Relaxed structures: Cd4Zn2STe5

In Cd4Zn2STe5, one Te atom in 15 (site 1 of 5) was replaced by P, Se or Sb. All runs used one cell of 36 atoms, in which the atoms and the lattice relaxed.

Cd4Zn2STe5 (Cm), relaxed in r2SCAN:
{"group": "Cm", "cell": {"a": 19.433, "b": 4.441, "c": 8.901, "beta": 103.13}, "sites": [["Cd", "2a", 0.0044, 0, 0.492], ["Cd", "2a", 0.0089, 0, 0.0132], ["Cd", "2a", 0.1544, 0.5, 0.3366], ["Cd", "2a", 0.3296, 0, 0.1637], ["S", "2a", 0.0818, 0, 0.2941], ["Te", "2a", 0.0935, 0, 0.7909], ["Te", "2a", 0.2397, 0.5, 0.1177], ["Te", "2a", 0.2533, 0.5, 0.6297], ["Te", "2a", 0.4138, 0, 0.4647], ["Te", "2a", 0.4167, 0, 0.9507], ["Zn", "2a", 0.1708, 0.5, 0.8283], ["Zn", "2a", 0.3332, 0, 0.6685]]}

Cd4Zn2STe5 (Cm), relaxed in PBEsol:
{"group": "Cm", "cell": {"a": 19.249, "b": 4.399, "c": 8.818, "beta": 103.14}, "sites": [["Cd", "2a", 0.0045, 0, 0.492], ["Cd", "2a", 0.0087, 0, 0.0137], ["Cd", "2a", 0.1543, 0.5, 0.3362], ["Cd", "2a", 0.3297, 0, 0.1639], ["S", "2a", 0.0819, 0, 0.2942], ["Te", "2a", 0.0932, 0, 0.7914], ["Te", "2a", 0.2398, 0.5, 0.1179], ["Te", "2a", 0.2532, 0.5, 0.629], ["Te", "2a", 0.4139, 0, 0.4646], ["Te", "2a", 0.4166, 0, 0.9508], ["Zn", "2a", 0.1706, 0.5, 0.828], ["Zn", "2a", 0.3331, 0, 0.6681]]}

Cd4Zn2STe5 (Cm), relaxed in r2SCAN+rVV10:
{"group": "Cm", "cell": {"a": 19.322, "b": 4.415, "c": 8.851, "beta": 103.13}, "sites": [["Cd", "2a", 0.0042, 0, 0.4918], ["Cd", "2a", 0.0092, 0, 0.0131], ["Cd", "2a", 0.1542, 0.5, 0.3374], ["Cd", "2a", 0.3295, 0, 0.1633], ["S", "2a", 0.0819, 0, 0.2942], ["Te", "2a", 0.0935, 0, 0.7905], ["Te", "2a", 0.2394, 0.5, 0.118], ["Te", "2a", 0.2535, 0.5, 0.6297], ["Te", "2a", 0.4136, 0, 0.4645], ["Te", "2a", 0.4168, 0, 0.9507], ["Zn", "2a", 0.1708, 0.5, 0.8281], ["Zn", "2a", 0.3332, 0, 0.6686]]}

Cd4Zn2STe5 (started in Cm), relaxed in CAM-B3LYP:
36
Lattice="2.0424 4.4576 -8.6912 -9.7473 -2.2291 -0.011 -2.0424 8.9176 8.6924" pbc="T T T"
Te -0.189 4.458 -6.881
Zn -5.134 4.458 -5.813
Te -3.641 2.229 -5.474
Cd 0.918 4.458 -4.278
Cd 0.918 8.916 -4.278
Te -7.13 4.458 -4.041
Cd -2.341 2.229 -2.917
Cd -2.341 6.688 -2.916
S -0.995 4.458 -2.554
S -0.995 8.917 -2.554
Cd -6.095 0 -1.434
Cd -6.095 4.458 -1.434
Cd -6.095 8.917 -1.433
Te -4.451 2.229 -1.033
Te -4.451 6.687 -1.032
Te -4.451 11.146 -1.032
Cd -0.129 4.458 -0.111
Cd -0.129 8.916 -0.111
Te -8.221 0 0.41
Te -8.221 4.458 0.41
Te -8.221 8.917 0.411
Zn -3.669 2.23 1.482
Zn -3.669 6.688 1.483
Zn -3.669 11.146 1.483
Te -2.231 4.459 1.811
Te -2.231 8.917 1.811
Zn -7.177 4.459 2.879
Zn -7.177 8.917 2.879
Te -5.684 2.23 3.218
Te -5.684 6.688 3.218
Cd -1.124 8.917 4.414
Te -9.172 4.459 4.65
Te -9.172 8.917 4.65
Cd -4.384 6.688 5.775
S -3.037 8.918 6.138
Cd -2.172 8.917 8.581

P substituting for Te (site 1 of 5) in Cd4Zn2STe5 (Cm), 1 in 15, relaxed in r2SCAN:
36
Lattice="2.0371 4.3786 -8.6059 -9.693 -2.2038 -0.0113 -2.0283 8.8058 8.6329" pbc="T T T"
Te -0.217 4.415 -6.831
Zn -5.108 4.373 -5.764
Te -3.61 2.189 -5.375
Cd 0.892 4.384 -4.233
Cd 0.918 8.748 -4.229
Te -7.041 4.358 -3.955
Cd -2.31 6.567 -2.909
Cd -2.512 2.2 -2.68
S -1.006 4.369 -2.524
S -0.986 8.776 -2.523
Cd -5.902 0.256 -1.367
Cd -5.888 4.136 -1.369
Cd -6.076 8.782 -1.407
P -4.369 2.187 -0.98
Te -4.425 6.549 -1.023
Te -4.438 11.016 -0.992
Cd -0.142 4.399 -0.108
Cd -0.125 8.77 -0.109
Te -8.128 -0.003 0.383
Te -8.114 4.378 0.383
Te -8.17 8.786 0.452
Zn -3.762 2.211 1.236
Zn -3.652 6.59 1.478
Zn -3.663 11.006 1.51
Te -2.247 4.365 1.786
Te -2.217 8.796 1.811
Zn -7.126 4.381 2.84
Zn -7.124 8.815 2.896
Te -5.638 2.191 3.142
Te -5.655 6.593 3.199
Cd -1.136 8.834 4.428
Te -9.12 4.397 4.589
Te -9.077 8.804 4.678
Cd -4.349 6.607 5.748
S -3.051 8.818 6.103
Cd -2.182 8.823 8.507

P substituting for Te (site 1 of 5) in Cd4Zn2STe5 (Cm), 1 in 15, relaxed in PBEsol:
36
Lattice="2.0202 4.3364 -8.5262 -9.5983 -2.183 -0.0081 -2.0117 8.7239 8.5544" pbc="T T T"
Te -0.208 4.377 -6.769
Zn -5.058 4.333 -5.706
Te -3.572 2.17 -5.318
Cd 0.883 4.343 -4.193
Cd 0.905 8.665 -4.188
Te -6.974 4.317 -3.912
Cd -2.288 6.505 -2.874
Cd -2.482 2.18 -2.659
S -0.997 4.327 -2.5
S -0.978 8.693 -2.498
Cd -5.845 0.251 -1.355
Cd -5.83 4.099 -1.357
Cd -6.018 8.699 -1.392
P -4.325 2.166 -0.976
Te -4.387 6.487 -1.014
Te -4.399 10.912 -0.983
Cd -0.137 4.357 -0.109
Cd -0.12 8.687 -0.109
Te -8.045 -0.003 0.378
Te -8.031 4.336 0.379
Te -8.09 8.705 0.451
Zn -3.724 2.189 1.231
Zn -3.614 6.529 1.468
Zn -3.626 10.904 1.5
Te -2.222 4.321 1.768
Te -2.19 8.714 1.792
Zn -7.058 4.34 2.82
Zn -7.056 8.733 2.875
Te -5.581 2.17 3.121
Te -5.601 6.531 3.176
Cd -1.13 8.75 4.388
Te -9.037 4.356 4.55
Te -8.994 8.721 4.642
Cd -4.31 6.544 5.701
S -3.027 8.736 6.046
Cd -2.162 8.742 8.427

P substituting for Te (site 1 of 5) in Cd4Zn2STe5 (Cm), 1 in 15, relaxed in r2SCAN+rVV10:
36
Lattice="2.0271 4.3494 -8.5566 -9.6416 -2.1902 -0.011 -2.0178 8.7516 8.586" pbc="T T T"
Te -0.216 4.388 -6.789
Zn -5.082 4.343 -5.732
Te -3.59 2.175 -5.342
Cd 0.892 4.355 -4.208
Cd 0.914 8.691 -4.2
Te -7 4.329 -3.929
Cd -2.294 6.524 -2.896
Cd -2.493 2.187 -2.67
S -0.999 4.338 -2.511
S -0.983 8.72 -2.508
Cd -5.871 0.258 -1.357
Cd -5.855 4.108 -1.359
Cd -6.045 8.726 -1.397
P -4.336 2.173 -0.972
Te -4.398 6.507 -1.019
Te -4.413 10.947 -0.986
Cd -0.145 4.371 -0.105
Cd -0.129 8.715 -0.106
Te -8.086 -0.005 0.379
Te -8.071 4.351 0.379
Te -8.129 8.731 0.452
Zn -3.742 2.198 1.238
Zn -3.634 6.549 1.471
Zn -3.645 10.937 1.505
Te -2.236 4.337 1.782
Te -2.207 8.741 1.804
Zn -7.089 4.354 2.824
Zn -7.085 8.76 2.881
Te -5.611 2.176 3.127
Te -5.628 6.551 3.182
Cd -1.129 8.78 4.405
Te -9.071 4.37 4.563
Te -9.025 8.747 4.656
Cd -4.326 6.566 5.712
S -3.037 8.764 6.066
Cd -2.177 8.77 8.46

Se substituting for Te (site 1 of 5) in Cd4Zn2STe5 (Cm), 1 in 15, relaxed in r2SCAN:
36
Lattice="2.0265 4.4254 -8.625 -9.6868 -2.2125 -0.0143 -2.0266 8.8505 8.6249" pbc="T T T"
Te -0.225 4.448 -6.856
Zn -5.111 4.423 -5.772
Te -3.633 2.214 -5.406
Cd 0.875 4.424 -4.256
Cd 0.916 8.822 -4.256
Te -7.062 4.398 -3.988
Cd -2.313 6.638 -2.936
Cd -2.402 2.214 -2.822
S -1.025 4.409 -2.533
S -0.99 8.846 -2.546
Cd -5.969 0.112 -1.394
Cd -5.963 4.318 -1.4
Cd -6.056 8.845 -1.432
Se -4.395 2.213 -1.009
Te -4.404 6.617 -1.034
Te -4.42 11.083 -1.014
Cd -0.144 4.429 -0.115
Cd -0.128 8.838 -0.122
Te -8.141 0.016 0.4
Te -8.138 4.412 0.39
Te -8.168 8.849 0.419
Zn -3.703 2.213 1.346
Zn -3.647 6.641 1.474
Zn -3.652 11.06 1.49
Te -2.252 4.402 1.778
Te -2.218 8.851 1.807
Zn -7.134 4.425 2.846
Zn -7.13 8.854 2.864
Te -5.655 2.212 3.144
Te -5.657 6.638 3.189
Cd -1.124 8.881 4.415
Te -9.122 4.427 4.593
Te -9.091 8.878 4.641
Cd -4.339 6.636 5.729
S -3.05 8.871 6.104
Cd -2.151 8.86 8.513

Se substituting for Te (site 1 of 5) in Cd4Zn2STe5 (Cm), 1 in 15, relaxed in PBEsol:
36
Lattice="2.0088 4.3845 -8.5466 -9.5951 -2.192 -0.0124 -2.0091 8.7686 8.5464" pbc="T T T"
Te -0.216 4.407 -6.796
Zn -5.062 4.383 -5.717
Te -3.598 2.194 -5.354
Cd 0.863 4.385 -4.217
Cd 0.905 8.74 -4.215
Te -6.999 4.357 -3.949
Cd -2.292 6.577 -2.905
Cd -2.377 2.194 -2.797
S -1.017 4.369 -2.51
S -0.983 8.764 -2.522
Cd -5.915 0.11 -1.383
Cd -5.909 4.279 -1.388
Cd -6 8.763 -1.421
Se -4.355 2.193 -1.005
Te -4.364 6.556 -1.024
Te -4.381 10.98 -1.005
Cd -0.14 4.389 -0.117
Cd -0.122 8.755 -0.126
Te -8.064 0.016 0.395
Te -8.059 4.371 0.388
Te -8.09 8.767 0.414
Zn -3.667 2.193 1.335
Zn -3.61 6.58 1.465
Zn -3.615 10.957 1.479
Te -2.225 4.361 1.761
Te -2.189 8.77 1.789
Zn -7.066 4.384 2.826
Zn -7.064 8.772 2.84
Te -5.6 2.191 3.121
Te -5.604 6.577 3.166
Cd -1.117 8.798 4.376
Te -9.042 4.385 4.554
Te -9.011 8.797 4.6
Cd -4.3 6.574 5.681
S -3.024 8.788 6.049
Cd -2.129 8.778 8.431

Se substituting for Te (site 1 of 5) in Cd4Zn2STe5 (Cm), 1 in 15, relaxed in r2SCAN+rVV10:
36
Lattice="2.0148 4.3996 -8.5759 -9.6319 -2.1996 -0.0144 -2.015 8.7988 8.5757" pbc="T T T"
Te -0.226 4.422 -6.815
Zn -5.084 4.396 -5.741
Te -3.615 2.201 -5.376
Cd 0.87 4.398 -4.231
Cd 0.914 8.769 -4.23
Te -7.02 4.37 -3.963
Cd -2.296 6.6 -2.928
Cd -2.386 2.202 -2.811
S -1.021 4.383 -2.519
S -0.985 8.795 -2.533
Cd -5.933 0.114 -1.383
Cd -5.926 4.292 -1.389
Cd -6.021 8.792 -1.423
Se -4.363 2.2 -1.005
Te -4.373 6.579 -1.031
Te -4.391 11.018 -1.01
Cd -0.148 4.405 -0.113
Cd -0.132 8.785 -0.122
Te -8.097 0.016 0.395
Te -8.093 4.387 0.386
Te -8.124 8.796 0.416
Zn -3.684 2.201 1.341
Zn -3.627 6.603 1.468
Zn -3.632 10.994 1.483
Te -2.241 4.376 1.772
Te -2.205 8.8 1.802
Zn -7.095 4.4 2.829
Zn -7.091 8.802 2.846
Te -5.627 2.199 3.125
Te -5.629 6.599 3.17
Cd -1.116 8.831 4.395
Te -9.071 4.401 4.567
Te -9.037 8.827 4.616
Cd -4.311 6.597 5.69
S -3.036 8.82 6.069
Cd -2.142 8.808 8.465

Se substituting for Te (site 1 of 5) in Cd4Zn2STe5 (Cm), 1 in 15, relaxed in CAM-B3LYP:
36
Lattice="2.035 4.4416 -8.6522 -9.7137 -2.2211 -0.0113 -2.0352 8.886 8.6535" pbc="T T T"
Te -0.204 4.462 -6.88
Zn -5.124 4.441 -5.784
Te -3.632 2.221 -5.417
Cd 0.881 4.442 -4.271
Cd 0.918 8.86 -4.269
Te -7.094 4.417 -3.997
Cd -2.339 6.663 -2.927
Cd -2.421 2.222 -2.824
S -1.026 4.427 -2.538
S -0.993 8.881 -2.549
Cd -5.995 0.104 -1.403
Cd -5.992 4.342 -1.409
Cd -6.074 8.881 -1.436
Se -4.429 2.222 -1.016
Te -4.435 6.642 -1.037
Te -4.447 11.127 -1.017
Cd -0.128 4.444 -0.114
Cd -0.111 8.873 -0.119
Te -8.163 0.015 0.397
Te -8.162 4.428 0.389
Te -8.188 8.884 0.414
Zn -3.702 2.222 1.351
Zn -3.648 6.665 1.475
Zn -3.653 11.104 1.493
Te -2.238 4.421 1.779
Te -2.208 8.886 1.808
Zn -7.156 4.441 2.862
Zn -7.154 8.889 2.879
Te -5.661 2.221 3.164
Te -5.664 6.664 3.206
Cd -1.128 8.911 4.422
Te -9.158 4.444 4.62
Te -9.132 8.911 4.661
Cd -4.372 6.664 5.76
S -3.057 8.905 6.127
Cd -2.145 8.895 8.542

Sb substituting for Te (site 1 of 5) in Cd4Zn2STe5 (Cm), 1 in 15, relaxed in r2SCAN:
36
Lattice="2.0443 4.3823 -8.6875 -9.8032 -2.1903 -0.0214 -2.0452 8.7639 8.6868" pbc="T T T"
Te -0.197 4.378 -6.87
Zn -5.155 4.38 -5.824
Te -3.654 2.197 -5.484
Cd 0.929 4.381 -4.283
Cd 0.902 8.779 -4.259
Te -7.155 4.397 -4.07
Cd -2.379 2.198 -2.872
Cd -2.339 6.555 -2.913
S -0.96 4.394 -2.56
S -1.007 8.767 -2.547
Cd -6.183 0.116 -1.449
Cd -6.181 4.264 -1.449
Cd -6.132 8.767 -1.435
Sb -4.398 2.191 -1
Te -4.479 6.518 -1.032
Te -4.474 11.013 -1.046
Cd -0.168 4.382 -0.108
Cd -0.153 8.773 -0.118
Te -8.276 -0.006 0.419
Te -8.27 4.385 0.428
Te -8.249 8.769 0.411
Zn -3.73 2.187 1.467
Zn -3.713 6.557 1.479
Zn -3.716 10.973 1.469
Te -2.251 4.383 1.835
Te -2.269 8.765 1.784
Zn -7.196 4.369 2.868
Zn -7.195 8.781 2.864
Te -5.704 2.186 3.235
Te -5.713 6.574 3.206
Cd -1.137 8.751 4.381
Te -9.181 4.385 4.636
Te -9.195 8.751 4.61
Cd -4.39 6.585 5.752
S -3.015 8.751 6.107
Cd -2.214 8.756 8.551

Sb substituting for Te (site 1 of 5) in Cd4Zn2STe5 (Cm), 1 in 15, relaxed in PBEsol:
36
Lattice="2.0306 4.3442 -8.6043 -9.7068 -2.1705 -0.0136 -2.032 8.6852 8.6023" pbc="T T T"
Te -0.186 4.342 -6.808
Zn -5.102 4.342 -5.762
Te -3.613 2.179 -5.421
Cd 0.922 4.344 -4.241
Cd 0.892 8.703 -4.218
Te -7.086 4.361 -4.026
Cd -2.315 6.499 -2.875
Cd -2.35 2.179 -2.843
S -0.952 4.354 -2.538
S -0.997 8.69 -2.523
Cd -6.118 0.114 -1.43
Cd -6.116 4.231 -1.432
Cd -6.071 8.689 -1.418
Sb -4.355 2.172 -0.991
Te -4.438 6.461 -1.023
Te -4.433 10.915 -1.038
Cd -0.161 4.341 -0.113
Cd -0.149 8.695 -0.119
Te -8.194 -0.008 0.418
Te -8.188 4.347 0.425
Te -8.168 8.692 0.411
Zn -3.694 2.167 1.465
Zn -3.676 6.498 1.468
Zn -3.681 10.874 1.457
Te -2.225 4.341 1.81
Te -2.244 8.688 1.765
Zn -7.129 4.331 2.846
Zn -7.128 8.702 2.844
Te -5.651 2.166 3.214
Te -5.659 6.515 3.183
Cd -1.132 8.672 4.34
Te -9.098 4.345 4.596
Te -9.113 8.673 4.572
Cd -4.353 6.525 5.705
S -2.995 8.674 6.047
Cd -2.198 8.676 8.464

Sb substituting for Te (site 1 of 5) in Cd4Zn2STe5 (Cm), 1 in 15, relaxed in r2SCAN+rVV10:
36
Lattice="2.0333 4.3503 -8.6397 -9.7556 -2.1749 -0.0228 -2.0339 8.7014 8.6399" pbc="T T T"
Te -0.196 4.347 -6.828
Zn -5.13 4.348 -5.794
Te -3.636 2.181 -5.453
Cd 0.929 4.349 -4.258
Cd 0.897 8.718 -4.227
Te -7.117 4.367 -4.049
Cd -2.361 2.182 -2.867
Cd -2.326 6.506 -2.898
S -0.952 4.36 -2.546
S -1.005 8.704 -2.53
Cd -6.158 0.124 -1.443
Cd -6.155 4.224 -1.441
Cd -6.098 8.705 -1.425
Sb -4.366 2.174 -0.996
Te -4.456 6.463 -1.03
Te -4.45 10.942 -1.044
Cd -0.175 4.348 -0.104
Cd -0.156 8.711 -0.115
Te -8.237 -0.007 0.418
Te -8.232 4.352 0.426
Te -8.208 8.707 0.408
Zn -3.713 2.172 1.465
Zn -3.699 6.508 1.469
Zn -3.701 10.897 1.459
Te -2.239 4.352 1.832
Te -2.262 8.702 1.773
Zn -7.159 8.718 2.846
Zn -7.161 4.336 2.851
Te -5.677 2.17 3.22
Te -5.687 6.526 3.189
Cd -1.131 8.686 4.351
Te -9.131 4.354 4.611
Te -9.146 8.684 4.582
Cd -4.368 6.539 5.715
S -2.998 8.69 6.071
Cd -2.21 8.693 8.504
